Crystal record: SnGe3S4 (Pmmm)

SnGe3S4 was built from SnGe3Te4 (Pmmm; itself made from GeTe by substitution) by replacing Te by S.

How was it computed?
We optimised the atoms and lattice with plane-wave r2SCAN in VASP, keeping the symmetry. For comparison we relaxed it with PBEsol (VASP) and the machine-learned potential PET-MAD-S 1.6.

Computing times, on virtual CPUs of a shared Intel Xeon server
Method | k-points | One run
r2SCAN (VASP) | 10×7×5 | not given
r2SCAN (GPAW) | 10×7×5 | 2.5 min on 8 CPUs
PBEsol (VASP) | 10×7×5 | not given
MS2 (VASP) | 10×7×5 | not given
PET-MAD-S 1.6 | n/a | under 1 s on 1 CPU
One run is the wall time to compute the 8-atom cell from scratch, at fixed geometry with those k-points, plus any analysis of its bands, orbitals and charges, which differs between methods.

A machine-learned potential finds that this structure, once disturbed, distorts and gains at least 48 meV per atom. The formation energy's elemental references include the S8 molecule. The density of states is a broadened average over interpolated bands, and can be 20% or more from the value at the Fermi level itself.

What does the calculation predict?
Method | Formation energy (eV/atom) | Volume per atom (Å³) | Density of states at E_F (states/eV per atom) | Highest phonon at Γ (cm⁻¹)
r2SCAN | −0.187 | 20.85 | 0.02 | n/a
PBEsol | −0.296 | 20.23 | 0.04 | n/a
PET-MAD-S 1.6 | −0.218 | 21.16 | n/a | 228

It has no band gap in r2SCAN.

What is known of its stability?
The polar vibrations of monochalcogenides of Ge, Sn or Pb are sensitive to the pseudopotential, the basis and, with a narrow gap or none, the k-mesh. Under one functional, two programs can differ on them by tens of cm⁻¹, and even on whether the cell is stable, so a difference between methods needn't come from the functional. At 0 K, local-orbital PBEsol in the program CP2K finds it unstable, with imaginary vibration at the zone centre (down to 116i cm⁻¹).

Where are the atoms?
data_SnGe3S4
_symmetry_space_group_name_H-M 'Pmmm'
_symmetry_Int_Tables_number 47
_cell_length_a 3.88
_cell_length_b 5.511
_cell_length_c 7.801
_cell_angle_alpha 90
_cell_angle_beta 90
_cell_angle_gamma 90
loop_
_atom_site_label
_atom_site_fract_x
_atom_site_fract_y
_atom_site_fract_z
Ge1 0 0 0
Ge2 0.5 0.5 0.2444
Sn1 0 0 0.5
S1 0 0.5 0.5
S2 0.5 0 0.2361
S3 0 0.5 0